Relaxed structures: GaAlO3

In GaAlO3, one Ga atom in 8 was replaced by Mg, Zn or Ge. All runs used one cell of 40 atoms, in which the atoms and the lattice relaxed.

Mg substituting for Ga in GaAlO3 (R3c), 1 in 8, relaxed in PBE (VASP):
{"group": "R3", "cell": {"a": 9.882, "c": 13.367}, "sites": [["Al", "3a", 0, 0, 0.3474], ["Al", "3a", 0, 0, 0.8505], ["Al", "9b", 0.003, 0.5006, 0.85], ["Al", "9b", 0.1651, 0.8315, 0.6846], ["Ga", "3a", 0, 0, 0.6398], ["Ga", "9b", 0.0008, 0.5013, 0.6416], ["Ga", "9b", 0.0014, 0.5014, 0.141], ["Mg", "3a", 0, 0, 0.1399], ["O", "9b", 0.0075, 0.3223, 0.0873], ["O", "9b", 0.0085, 0.1584, 0.2544], ["O", "9b", 0.0085, 0.6868, 0.5851], ["O", "9b", 0.0089, 0.8531, 0.7529], ["O", "9b", 0.0098, 0.1866, 0.5864], ["O", "9b", 0.0124, 0.818, 0.0841], ["O", "9b", 0.1733, 0.1544, 0.42], ["O", "9b", 0.1762, 0.0205, 0.9199]]}

Zn substituting for Ga in GaAlO3 (R3c), 1 in 8, spin-polarized, relaxed in PBE (VASP):
{"group": "R3", "cell": {"a": 9.888, "c": 13.362}, "sites": [["Al", "3a", 0, 0, 0.3483], ["Al", "3a", 0, 0, 0.8505], ["Al", "9b", 0.001, 0.5, 0.8502], ["Al", "9b", 0.0012, 0.5008, 0.3506], ["Ga", "3a", 0, 0, 0.6406], ["Ga", "9b", 0.0005, 0.5007, 0.141], ["Ga", "9b", 0.0018, 0.502, 0.6412], ["O", "9b", 0.0084, 0.3227, 0.0871], ["O", "9b", 0.0091, 0.6868, 0.5853], ["O", "9b", 0.0091, 0.8531, 0.7528], ["O", "9b", 0.0097, 0.1864, 0.5863], ["O", "9b", 0.01, 0.1596, 0.2553], ["O", "9b", 0.0115, 0.8173, 0.0847], ["O", "9b", 0.1745, 0.1554, 0.4198], ["O", "9b", 0.1762, 0.0203, 0.92], ["Zn", "3a", 0, 0, 0.1375]]}

Ge substituting for Ga in GaAlO3 (R3c), 1 in 8, relaxed in PBE (VASP):
{"group": "R3", "cell": {"a": 9.916, "c": 13.374}, "sites": [["Al", "3a", 0, 0, 0.3517], ["Al", "3a", 0, 0, 0.851], ["Al", "9b", 0.0022, 0.5004, 0.3498], ["Al", "9b", 0.1678, 0.3362, 0.1839], ["Ga", "3a", 0, 0, 0.6415], ["Ga", "9b", 0.0002, 0.501, 0.6405], ["Ga", "9b", 0.1665, 0.8327, 0.4737], ["Ge", "3a", 0, 0, 0.1395], ["O", "9b", 0.0092, 0.3228, 0.0869], ["O", "9b", 0.0096, 0.6871, 0.5854], ["O", "9b", 0.0097, 0.8536, 0.7529], ["O", "9b", 0.01, 0.1861, 0.5866], ["O", "9b", 0.0105, 0.8169, 0.0851], ["O", "9b", 0.0112, 0.1591, 0.2539], ["O", "9b", 0.1747, 0.1557, 0.4198], ["O", "9b", 0.1763, 0.0199, 0.9201]]}
